Orthorhombic Tm6Co2In from first principles

The starting structure is Materials Project mp-1208240.

Method
VASP relaxed the atoms and the lattice in PBE, with PBE PAW potentials (Co, In_d, Tm_3), a 520 eV cutoff, Gaussian smearing of 0.1 eV and 4×4×4 k-points along the computed cell's own vectors. The spins are collinear and spin–orbit coupling is left out, so no moment has an orbital part. An atom's moment is the part within a sphere round it, so the atoms' moments needn't add up to the cell's.

Computing times, on virtual CPUs of a shared Intel Xeon server
Method | k-points | Work | Runs | Total CPU time
PBE (VASP) | 4×4×4 | 1 cell of 18 atoms, relaxed | 5 | 5.5 h
A total includes any relaxation, mostly from another method's geometry, and further runs for band edges, spin states, other properties or references, whose cells and meshes can differ.

The 4f electrons of Tm are frozen in the core, as in Tm³⁺, so no computed moment includes theirs. By Hund's rules the free ion has 7 μB, from spin and orbit together, and a crystal's field can lower that. The PBE formation energy is against the pure elements, each relaxed by the same method, and has no fitted corrections. In a test on known compounds, such values lay typically 0.05 eV per atom from measured enthalpies, and over 0.18 in one case of ten. It doesn't show whether the crystal is stable against other compounds.

Results
Net spin moment of the 18-atom cell, without the 4f electrons of Tm: PBE gives 0.00 μB
Formation energy: PBE gives −0.299 eV/atom
Volume: PBE gives 24.07 Å³ per atom

In PBE the state given has no atom with a moment of 0.1 μB or more, and no gap or one of under 0.1 eV. Its spins started with sizes of 2.5 μB on Co. The crystal was first relaxed from a start with parallel spins, and two other patterns of signs were then tried at that geometry. Both ended with much the same moments as the first. An order that wasn't tried may lie lower. The relaxation kept the symmetry of the atoms and their starting spins. Any distortions of under 0.02 Å were then averaged out.

Structure
The crystal is orthorhombic, Immm (No. 71), with a = 9.299 Å, b = 9.453 Å, c = 9.859 Å. These and the sites are of the conventional cell, and the computed one has 18 atoms.

Element | Site | Position | Spin moment in PBE, without the 4f electrons of Tm (μB)
Co | 4h | 1/2, 0.1222, 0 | 0.00
Co | 4j | 0, 1/2, 0.1129 | 0.00
In | 2a | 0, 0, 0 | 0.00
In | 2c | 0, 0, 1/2 | 0.00
Tm | 8l | 0, 0.2127, 0.2681 | 0.00
Tm | 8n | 0.2119, 0.3123, 0 | 0.00
Tm | 8m | 0.3025, 0, 0.1851 | 0.00